TlFeHf2F11 (C2/m)

The starting structure is that of NaZr2TiF11 (C2/m), with Ti replaced by Fe, Zr replaced by Hf, and Na replaced by Tl.

Method
VASP relaxed the atoms and the lattice in PBE+U, with PBE PAW potentials (F, Fe_pv, Hf_pv, Tl_d), a 520 eV cutoff, Gaussian smearing of 0.05 eV, U = 5.3 eV on Fe d and 4×4×3 k-points along the computed cell's own vectors. r2SCAN was run once at that geometry, with no U, from the same starting spins. The spins are collinear and spin–orbit coupling is left out, so no moment has an orbital part. An atom's moment is the part within a sphere round it, so the atoms' moments needn't add up to the cell's. In a test, such moments on V to Ni lay typically 0.2 to 0.4 μB from measured ordered moments.

Computing times, on virtual CPUs of a shared server
Method | k-points | Work | Runs | Total CPU time
PBE+U (VASP) | 4×4×3 | 1 cell of 15 atoms, relaxed | 2 | 39 min
r2SCAN (VASP) | 4×4×3 | 1 cell of 15 atoms, fixed geometry | 1 | 65 min
A total includes any relaxation, mostly from another method's geometry, and further runs for band edges, spin states, other properties or references, whose cells and meshes can differ.

A machine-learned potential finds that the relaxed structure, once disturbed, distorts and gains about 11 meV per atom or more. The PBE+U formation energy is against the pure elements, each relaxed by the same method but with no U on Fe. It includes the fitted corrections of Wang et al. (2021) that the Materials Project uses: −0.462 eV for each F and −2.256 eV for each Fe. In a test on known compounds, such values lay typically 0.05 eV per atom from measured enthalpies, and over 0.18 in one case of ten. It doesn't show whether the crystal is stable against other compounds.

Structure
The crystal is monoclinic, C2/m (No. 12), with a = 9.589 Å, b = 7.301 Å, c = 7.766 Å, β = 115.5°. These and the sites are of the conventional cell, and the computed one has 15 atoms.

Element | Site | Position | Spin moment in PBE+U (μB) | Spin moment in r2SCAN (μB)
F | 8j | 0.0370, 0.2280, 0.3301 | 0.01 | 0.02
F | 2d | 0, 1/2, 1/2 | 0.00 | 0.00
F | 4g | 0, 0.3472, 0 | 0.00 | 0.00
F | 4i | 0.2378, 0, 0.6515 | 0.02 | 0.03
F | 4i | 0.3014, 0, 0.1259 | 0.00 | 0.00
Fe | 2c | 0, 0, 1/2 | 3.81 | 3.74
Hf | 4i | 0.5248, 0, 0.2484 | 0.01 | 0.01
Tl | 2a | 0, 0, 0 | 0.00 | 0.00

Results
Property | Method and value
Net spin moment of the 15-atom cell | PBE+U gives 4.00 μB, r2SCAN gives 4.00 μB
Formation energy | PBE+U gives −3.573 eV/atom
Volume | PBE+U gives 16.35 Å³ per atom

In PBE+U the state given has parallel spins, and a gap at the computed k-points. Its spins started with sizes of 5 μB on Fe. The crystal was relaxed from a start with parallel spins. No other order was tried, so the true one is left open. The relaxation kept the symmetry of the atoms and their starting spins. Any distortions of under 0.02 Å were then averaged out.